Relaxed structures: Sr2SiS4

In Sr2SiS4, every Sr atom was replaced by Ba or Pb. Each began in the structure of Sr2SiS4, and the atoms and the lattice relaxed within its symmetry.

Sr2SiS4 (P21/m), relaxed in vdW-DF2 (SIESTA):
{"group": "P2_1/m", "cell": {"a": 6.798, "b": 6.802, "c": 8.415, "beta": 108.11}, "sites": [["S", "2e", 0.3885, 0.75, 0.0653], ["S", "2e", 0.4162, 0.75, 0.6325], ["S", "4f", 0.0097, 0.5004, 0.7381], ["Si", "2e", 0.2209, 0.75, 0.7977], ["Sr", "2e", 0.2217, 0.25, 0.0501], ["Sr", "2e", 0.2749, 0.25, 0.5702]]}

Pb2SiS4 (P21/m), unstable to distortion according to a learned potential, relaxed in vdW-DF2 (SIESTA):
{"group": "P2_1/m", "cell": {"a": 6.934, "b": 6.779, "c": 8.688, "beta": 107.8}, "sites": [["Pb", "2e", 0.2474, 0.25, 0.5617], ["Pb", "2e", 0.2556, 0.25, 0.0568], ["S", "2e", 0.3727, 0.75, 0.049], ["S", "2e", 0.4139, 0.75, 0.6414], ["S", "4f", 0.0008, 0.0008, 0.7271], ["Si", "2e", 0.209, 0.75, 0.7898]]}

Ba2SiS4 (P21/m), held on the lattice of Sr2SiS4, relaxed in HSE06 (our DFT code):
{"group": "P2_1/m", "cell": {"a": 6.616, "b": 6.662, "c": 8.258, "beta": 108.09}, "sites": [["Ba", "2e", 0.2183, 0.25, 0.0451], ["Ba", "2e", 0.3001, 0.25, 0.582], ["S", "2e", 0.3546, 0.75, 0.0501], ["S", "2e", 0.4003, 0.75, 0.6323], ["S", "4f", 0.006, 0.5002, 0.2753], ["Si", "2e", 0.1973, 0.75, 0.7846]]}

Ba2SiS4 (P21/m), held on the lattice of Sr2SiS4, relaxed in PBEsol (our DFT code):
{"group": "P2_1/m", "cell": {"a": 6.515, "b": 6.549, "c": 8.18, "beta": 108.41}, "sites": [["Ba", "2e", 0.2183, 0.25, 0.0445], ["Ba", "2e", 0.3034, 0.25, 0.5849], ["S", "2e", 0.3511, 0.75, 0.0517], ["S", "2e", 0.3993, 0.75, 0.6293], ["S", "4f", 0.0151, 0.5053, 0.2792], ["Si", "2e", 0.1917, 0.75, 0.7818]]}

Ba2SiS4 (P21/m), held on the lattice of Sr2SiS4, relaxed in r2SCAN (our DFT code):
{"group": "P2_1/m", "cell": {"a": 6.602, "b": 6.659, "c": 8.26, "beta": 108.24}, "sites": [["Ba", "2e", 0.2176, 0.25, 0.0441], ["Ba", "2e", 0.3042, 0.25, 0.5843], ["S", "2e", 0.3519, 0.75, 0.0492], ["S", "2e", 0.3994, 0.75, 0.6321], ["S", "4f", 0.0092, 0.5009, 0.2774], ["Si", "2e", 0.1941, 0.75, 0.7827]]}
